Crystal record: Na2CoNiO3 (C2/c)

The starting structure is that of Na2Co2O3 (C2/c), with the Co on one of its sites replaced by Ni.

Method
VASP relaxed the atoms and the lattice in PBE+U, with PBE PAW potentials (O, Na_pv, Co, Ni_pv), a 520 eV cutoff, Gaussian smearing of 0.05 eV, U = 3.32 eV on Co d, U = 6.2 eV on Ni d and 3×3×5 k-points along the computed cell's own vectors. r2SCAN was run once at that geometry, with no U, from the same starting spins. The spins are collinear and spin–orbit coupling is left out, so no moment has an orbital part. An atom's moment is the part within a sphere round it, so the atoms' moments needn't add up to the cell's. In a test, such moments on V to Ni lay typically 0.2 to 0.4 μB from measured ordered moments. In a test, a search of spin orders like the one below ended with antiparallel spins for three in four known antiferromagnets, and with parallel ones for seven in eight ferromagnets.

Computing times, on virtual CPUs of a shared Intel Xeon server
Method | k-points | Work | Runs | Total CPU time
PBE+U (VASP) | 3×3×5 | 1 cell of 28 atoms, relaxed | 9 | 26 h
r2SCAN (VASP) | 3×3×5 | 1 cell of 28 atoms, fixed geometry | 1 | 3 h
A total includes any relaxation, mostly from another method's geometry, and further runs for band edges, spin states, other properties or references, whose cells and meshes can differ.

The PBE+U formation energy is against the pure elements, each relaxed by the same method but with no U on Co or Ni. It includes the fitted corrections of Wang et al. (2021) that the Materials Project uses: −0.687 eV for each O, −1.638 eV for each Co and −2.541 eV for each Ni. In a test on known compounds, such values lay typically 0.05 eV per atom from measured enthalpies, and over 0.18 in one case of ten. It doesn't show whether the crystal is stable against other compounds.

Results
Net spin moment of the 28-atom cell: PBE+U gives 0.00 μB, r2SCAN gives 0.00 μB
Formation energy: PBE+U gives −1.349 eV/atom
Volume: PBE+U gives 12.61 Å³ per atom

In PBE+U the state given has antiparallel spins that cancel, and a gap at the computed k-points. Its spins started with sizes of 4 μB on Co and 3 μB on Ni. The crystal was first relaxed from a start with parallel spins, and two other patterns of signs were then tried at that geometry. The lower lay 34 meV per atom of Co or Ni below the first state, so it was relaxed in its turn and is the one given. The first had parallel spins, with a net moment of 20.00 μB for this cell. An order that wasn't tried may lie lower. The relaxation kept the symmetry of the atoms and their starting spins. Any distortions of under 0.02 Å were then averaged out.

Structure
The crystal is monoclinic (C2/c). Its 28-atom cell in fractional coordinates:
a, b, c = 8.392, 8.392, 5.56 Å; α, β, γ = 108.23°, 108.23°, 82.26°
O 0.4355 0.2885 0.9415
O 0.1401 0.5627 0.9306
O 0.764 0.9971 0.9459
O 0.2885 0.4355 0.4415
O 0.5627 0.1401 0.4306
O 0.9971 0.764 0.4459
O 0.0029 0.236 0.5541
O 0.4373 0.8599 0.5694
O 0.7115 0.5645 0.5585
O 0.236 0.0029 0.0541
O 0.8599 0.4373 0.0694
O 0.5645 0.7115 0.0585
Na 0.1791 0.9906 0.5889
Na 0.9906 0.1791 0.0889
Na 0.2911 0.7089 0.75
Na 0.5716 0.4284 0.75
Na 0.4284 0.5716 0.25
Na 0.7089 0.2911 0.25
Na 0.0094 0.8209 0.9111
Na 0.8209 0.0094 0.4111
Co 0.5477 0.0866 0.75
Co 0.0866 0.5477 0.25
Co 0.9134 0.4523 0.75
Co 0.4523 0.9134 0.25
Ni 0.2187 0.3527 0.6956
Ni 0.3527 0.2187 0.1956
Ni 0.6473 0.7813 0.8044
Ni 0.7813 0.6473 0.3044

Spin moments in μB, in the same order of atoms:
PBE+U: 0.06 −0.05 0.02 −0.06 0.05 −0.02 0.02 −0.05 0.06 −0.02 0.05 −0.06 0.00 0.00 0.00 0.00 0.00 0.00 0.00 0.00 2.61 −2.61 2.61 −2.61 −1.75 1.75 −1.75 1.75
r2SCAN: 0.09 −0.08 0.02 −0.09 0.08 −0.02 0.02 −0.08 0.09 −0.02 0.08 −0.09 0.00 0.00 0.00 0.00 0.00 0.00 0.00 0.00 2.53 −2.53 2.53 −2.53 −1.54 1.54 −1.54 1.54